Relaxed structures: HgGa2Se4

One point defect at a time was put into HgGa2Se4: Ga vacancy (site 1 of 2); Ga vacancy (site 2 of 2); Se-on-Hg antisite. The perfect cell has 35 atoms. Its lattice was held, and the atoms relaxed.

A neutral Ga vacancy (site 1 of 2) in HgGa2Se4 (I-4), 35-atom cell, spin-polarized, relaxed in PBEsol (VASP):
{"group": "C2", "cell": {"a": 18.113, "b": 10.813, "c": 12.808, "beta": 135.0}, "sites": [["Ga", "2a", 0, 0.2479, 0], ["Ga", "4c", 0.0898, 0.7369, 0.7854], ["Ga", "4c", 0.0944, 0.9991, 0.2978], ["Ga", "4c", 0.1981, 0.2568, 0.59], ["Ga", "4c", 0.2052, 0.4976, 0.1011], ["Hg", "2b", 0, 0.0027, 0.5], ["Hg", "4c", 0.1038, 0.5042, 0.2972], ["Hg", "4c", 0.207, 0.9795, 0.1112], ["Se", "4c", 0.039, 0.8539, 0.8906], ["Se", "4c", 0.0418, 0.1454, 0.3788], ["Se", "4c", 0.0611, 0.3623, 0.909], ["Se", "4c", 0.074, 0.6374, 0.4368], ["Se", "4c", 0.1227, 0.4135, 0.6251], ["Se", "4c", 0.1502, 0.1354, 0.2145], ["Se", "4c", 0.1559, 0.6435, 0.1882], ["Se", "4c", 0.1592, 0.8552, 0.7069], ["Se", "4c", 0.2286, 0.8544, 0.4939], ["Se", "4c", 0.2496, 0.6355, 0.0038]]}

A neutral Ga vacancy (site 2 of 2) in HgGa2Se4 (I-4), 35-atom cell, spin-polarized, relaxed in PBEsol (VASP):
{"group": "I-4", "cell": {"a": 12.808, "c": 10.813}, "sites": [["Ga", "2c", 0, 0.5, 0.25], ["Ga", "8g", 0.0956, 0.1984, 0.7409], ["Ga", "8g", 0.1054, 0.6906, 0.4972], ["Hg", "2d", 0, 0.5, 0.75], ["Hg", "8g", 0.0935, 0.1989, 0.2638], ["Se", "8g", 0.0397, 0.845, 0.5943], ["Se", "8g", 0.0404, 0.3316, 0.8887], ["Se", "8g", 0.0421, 0.9048, 0.1291], ["Se", "8g", 0.0535, 0.3666, 0.3933], ["Se", "8g", 0.2439, 0.2545, 0.6165]]}

A neutral Se-on-Hg antisite in HgGa2Se4 (I-4), 35-atom cell, relaxed in PBEsol (VASP):
35
Lattice="8.5915 -2.8638 5.4063 -8.5915 2.8638 5.4063 -2.8638 -8.5915 5.4063" pbc="T T T"
Ga -2.884 -0.064 2.666
Se 1.302 -4.277 3.841
Se -4.484 1.342 3.84
Se -1.264 -1.425 3.857
Ga -5.743 -0.094 5.316
Ga 0.062 -5.672 5.38
Hg -2.85 -2.876 5.41
Ga -0.01 -0.036 5.406
Hg 2.87 -2.849 5.452
Se -2.398 -8.065 5.808
Se -7.106 1.292 6.841
Se 1.406 -7.012 6.897
Se -1.417 -4.523 6.895
Se 4.314 -4.517 6.907
Se 1.344 -1.305 6.949
Se -4.335 -1.249 6.909
Se -4.426 -6.882 7.038
Ga 0.009 -8.588 8.112
Ga -5.715 -2.863 8.1
Ga -0.116 -2.873 8.139
Se 1.54 -4.316 9.229
Se 1.597 -10.005 9.285
Se -1.623 -7.224 9.286
Se 4.107 -7.208 9.299
Se -4.17 -4.305 9.279
Se -9.792 -4.235 9.251
Se -1.605 -1.489 9.334
Ga -2.873 -2.88 10.743
Ga 2.807 -8.585 10.806
Hg -5.754 -5.787 10.782
Hg -0.045 -5.722 10.808
Se -4.311 -7.395 12.337
Se 1.434 -7.303 12.342
Se -1.532 -4.167 12.342
Ga -2.948 -5.758 13.473
